Relaxed structures: Mn2Cr3FeO8

One point defect at a time was put into Mn2Cr3FeO8: Mn vacancy; Fe-on-Mn antisite. The perfect cell has 28 atoms. Its lattice was held, and the atoms relaxed.

Mn2Cr3FeO8 (R-3m), spin-polarized, relaxed in r2SCAN:
{"group": "R-3m", "cell": {"a": 5.967, "c": 14.556}, "sites": [["Cr", "9d", 0, 0.5, 0.5], ["Fe", "3a", 0, 0, 0], ["Mn", "6c", 0, 0, 0.377], ["O", "6c", 0, 0, 0.2367], ["O", "18h", 0.0314, 0.5157, 0.7556]]}

Mn2Cr3FeO8 (R-3m), spin-polarized, relaxed in PBEsol:
{"group": "R-3m", "cell": {"a": 5.912, "c": 14.338}, "sites": [["Cr", "9d", 0, 0.5, 0.5], ["Fe", "3a", 0, 0, 0], ["Mn", "6c", 0, 0, 0.3787], ["O", "6c", 0, 0, 0.2377], ["O", "18h", 0.0266, 0.5133, 0.7559]]}

Mn2Cr3FeO8 (R-3m), spin-polarized, relaxed in r2SCAN+rVV10:
{"group": "R-3m", "cell": {"a": 5.951, "c": 14.512}, "sites": [["Cr", "9d", 0, 0.5, 0.5], ["Fe", "3a", 0, 0, 0], ["Mn", "6c", 0, 0, 0.3769], ["O", "6c", 0, 0, 0.2369], ["O", "18h", 0.0311, 0.5155, 0.7556]]}

A neutral Mn vacancy in Mn2Cr3FeO8 (R-3m), 28-atom cell, spin-polarized, relaxed in r2SCAN:
27
Lattice="2.9833 5.1673 0 2.9833 -5.1673 0 -2.9833 1.7224 -9.7043" pbc="T T T"
Mn 0 0 -9.075
O 0 -1.883 -8.403
O -1.63 0.941 -8.403
O 1.63 0.941 -8.403
O 0 3.445 -8.293
Cr 1.483 -2.589 -7.247
Cr 2.983 0.011 -7.247
Cr 1.501 2.578 -7.247
O 2.983 1.722 -6.374
O 1.658 -0.957 -6.102
O 0 1.914 -6.102
O 1.325 4.21 -6.102
Mn 0 0 -5.441
Fe 2.983 -1.722 -4.795
O 1.71 -2.457 -3.578
O 2.983 -0.253 -3.578
O 1.273 2.71 -3.578
O 0 0 -3.442
Cr 1.506 -0.869 -2.462
Cr 0 1.739 -2.462
Cr 1.478 4.298 -2.462
O 2.983 -1.722 -1.406
O 1.343 0.775 -1.313
O 4.624 0.775 -1.313
O 2.983 3.616 -1.313
Mn 2.983 1.722 -0.659
Fe 0 0 -0.013

A neutral Mn vacancy in Mn2Cr3FeO8 (R-3m), 28-atom cell, spin-polarized, relaxed in PBEsol (doubtful):
27
Lattice="2.9559 5.1198 0 2.9559 -5.1198 0 -2.9559 1.7066 -9.5589" pbc="T T T"
Mn 0 0 -8.926
O 0 -1.843 -8.254
O -1.596 0.921 -8.254
O 1.596 0.921 -8.254
O 0 3.413 -8.18
Cr 1.477 -2.561 -7.118
Cr 2.956 0.002 -7.118
Cr 1.479 2.559 -7.118
O 2.956 1.707 -6.281
O 1.644 -0.949 -5.983
O 0 1.899 -5.983
O 1.312 4.17 -5.983
Mn 0 0 -5.388
Fe 2.956 -1.707 -4.717
O 1.692 -2.436 -3.51
O 2.956 -0.247 -3.51
O 1.264 2.683 -3.51
O 0 0 -3.426
Cr 1.501 -0.867 -2.46
Cr 0 1.733 -2.46
Cr 1.455 4.253 -2.46
O 2.956 -1.707 -1.374
O 1.353 0.781 -1.313
O 4.559 0.781 -1.313
O 2.956 3.557 -1.313
Mn 2.956 1.707 -0.678
Fe 0 0 -0.033

A neutral Mn vacancy in Mn2Cr3FeO8 (R-3m), 28-atom cell, spin-polarized, relaxed in r2SCAN+rVV10:
27
Lattice="2.9755 5.1537 0 2.9755 -5.1537 0 -2.9755 1.7179 -9.6749" pbc="T T T"
Mn 0 0 -9.049
O 0 -1.876 -8.378
O -1.625 0.938 -8.378
O 1.625 0.938 -8.378
O 0 3.436 -8.27
Cr 1.478 -2.582 -7.223
Cr 2.975 0.011 -7.223
Cr 1.497 2.571 -7.223
O 2.975 1.718 -6.342
O 1.652 -0.954 -6.081
O 0 1.907 -6.081
O 1.324 4.2 -6.081
Mn 0 0 -5.426
Fe 2.975 -1.718 -4.782
O 1.701 -2.454 -3.574
O 2.975 -0.246 -3.574
O 1.274 2.7 -3.574
O 0 0 -3.435
Cr 1.501 -0.867 -2.456
Cr 0 1.733 -2.456
Cr 1.474 4.287 -2.456
O 2.975 -1.718 -1.402
O 1.341 0.774 -1.309
O 4.61 0.774 -1.309
O 2.975 3.605 -1.309
Mn 2.975 1.718 -0.654
Fe 0 0 -0.011

A neutral Fe-on-Mn antisite in Mn2Cr3FeO8 (R-3m), 28-atom cell, spin-polarized, relaxed in r2SCAN:
28
Lattice="2.9833 5.1673 0 2.9833 -5.1673 0 -2.9833 1.7224 -9.7043" pbc="T T T"
Fe 2.983 1.722 -9.694
Mn 0 0 -9.072
O 0 -1.884 -8.389
O -1.631 0.942 -8.389
O 1.631 0.942 -8.389
O 0 3.445 -8.291
Cr 1.493 -2.583 -7.267
Cr 2.983 -0.001 -7.267
Cr 1.491 2.584 -7.267
O 2.983 1.722 -6.192
O 1.63 -0.941 -6.149
O 0 1.883 -6.149
O 1.353 4.226 -6.149
Mn 0 0 -5.499
Fe 0 3.445 -4.872
Fe 2.983 1.722 -4.207
O 1.593 -2.525 -3.569
O 2.983 -0.117 -3.569
O 1.39 2.642 -3.569
O 0 0 -3.456
Cr 1.485 -0.857 -2.434
Cr 0 1.715 -2.434
Cr 1.498 4.31 -2.434
O 2.983 -1.722 -1.426
O 1.351 0.78 -1.316
O 4.615 0.78 -1.316
O 2.983 3.607 -1.316
Mn 2.983 1.722 -0.633

A neutral Fe-on-Mn antisite in Mn2Cr3FeO8 (R-3m), 28-atom cell, spin-polarized, relaxed in PBEsol:
28
Lattice="2.9559 5.1198 0 2.9559 -5.1198 0 -2.9559 1.7066 -9.5589" pbc="T T T"
Fe 2.956 1.707 -9.546
Mn 0 0 -8.913
O 0 -1.843 -8.255
O -1.596 0.922 -8.255
O 1.596 0.922 -8.255
O 0 3.413 -8.174
Cr 1.478 -2.56 -7.152
Cr 2.956 -0.001 -7.152
Cr 1.478 2.56 -7.152
O 1.6 -0.924 -6.052
O 2.956 1.707 -6.094
O 0 1.847 -6.052
O 1.356 4.196 -6.052
Mn 0 0 -5.447
Fe 0 3.413 -4.796
Fe 2.956 1.707 -4.105
O 1.567 -2.509 -3.508
O 2.956 -0.102 -3.508
O 1.389 2.611 -3.508
O 0 0 -3.427
Cr 1.472 -0.85 -2.406
Cr 0 1.7 -2.406
Cr 1.484 4.27 -2.406
O 2.956 -1.707 -1.399
O 1.357 0.783 -1.316
O 4.555 0.783 -1.316
O 2.956 3.553 -1.316
Mn 2.956 1.707 -0.64

A neutral Fe-on-Mn antisite in Mn2Cr3FeO8 (R-3m), 28-atom cell, spin-polarized, relaxed in r2SCAN+rVV10:
28
Lattice="2.9755 5.1537 0 2.9755 -5.1537 0 -2.9755 1.7179 -9.6749" pbc="T T T"
Fe 2.975 1.718 -9.665
Mn 0 0 -9.045
O 0 -1.877 -8.364
O -1.625 0.938 -8.364
O 1.625 0.938 -8.364
O 0 3.436 -8.267
Cr 1.489 -2.576 -7.244
Cr 2.975 -0.001 -7.244
Cr 1.487 2.577 -7.244
O 2.975 1.718 -6.172
O 1.624 -0.938 -6.13
O 0 1.875 -6.13
O 1.351 4.216 -6.13
Mn 0 0 -5.483
Fe 0 3.436 -4.856
Fe 2.975 1.718 -4.194
O 1.587 -2.519 -3.558
O 2.975 -0.115 -3.558
O 1.388 2.634 -3.558
O 0 0 -3.448
Cr 1.481 -0.855 -2.427
Cr 0 1.71 -2.427
Cr 1.494 4.299 -2.427
O 2.975 -1.718 -1.42
O 1.35 0.779 -1.311
O 4.601 0.779 -1.311
O 2.975 3.595 -1.311
Mn 2.975 1.718 -0.63
